Computed properties of HfZrNb2N4 (I-4m2)

HfZrNb2N4 was modelled from HfZrTi2N4 (I-4m2; itself made from HfN by substitution) by replacing Ti by Nb.

Method
Structure relaxed by r2SCAN in a DFT program. Relaxed separately: PBEsol and the machine-learned potential PET-MAD-S 1.6.

Computing times, on virtual CPUs of a shared Intel Xeon (Granite Rapids) server
Method | k-points | One run
r2SCAN | 12×12×12 | 2.5 min on 2 CPUs
PBEsol | 12×12×12 | 3 min on 1 CPU
PET-MAD-S 1.6 | n/a | under 1 s on 1 CPU
One run is the wall time to compute the 8-atom cell from scratch, at fixed geometry with those k-points, plus any analysis of its bands, orbitals and charges, which differs between methods.

A machine-learned potential finds that this structure, once disturbed, distorts and gains at least 6 meV per atom. The density of states is a broadened average over interpolated bands, and can be 20% or more from the value at the Fermi level itself.

Structure
data_HfZrNb2N4
_symmetry_space_group_name_H-M 'I-4m2'
_symmetry_Int_Tables_number 119
_cell_length_a 4.488
_cell_length_b 4.488
_cell_length_c 8.955
_cell_angle_alpha 90
_cell_angle_beta 90
_cell_angle_gamma 90
loop_
_atom_site_label
_atom_site_fract_x
_atom_site_fract_y
_atom_site_fract_z
N1 0 0 0.2524
N2 0 0.5 0.001
Nb1 0 0 0
Nb2 0 0.5 0.25
Zr1 0.5 0 0.25
Hf1 0 0 0.5

Properties
Property | r2SCAN | PBEsol | PET-MAD-S 1.6
Formation energy (eV/atom) | −1.513 | −1.534 | −1.539
Volume per atom (Å³) | 11.27 | 11.04 | 11.36
Bulk modulus (GPa) | n/a | 303 | n/a
Density of states at E_F (states/eV per atom) | 0.43 | 0.42 | n/a
Shear modulus (GPa) | n/a | 144 | n/a
Debye temperature from elasticity (K) | n/a | 578 | n/a
Highest phonon at Γ (cm⁻¹) | n/a | 565 | 502

It has no band gap in r2SCAN.

Stability
At 0 K, PBEsol finds no imaginary vibration at the zone centre, though PET-MAD-S 1.6 finds it unstable, with imaginary vibration at the zone centre (down to 153i cm⁻¹).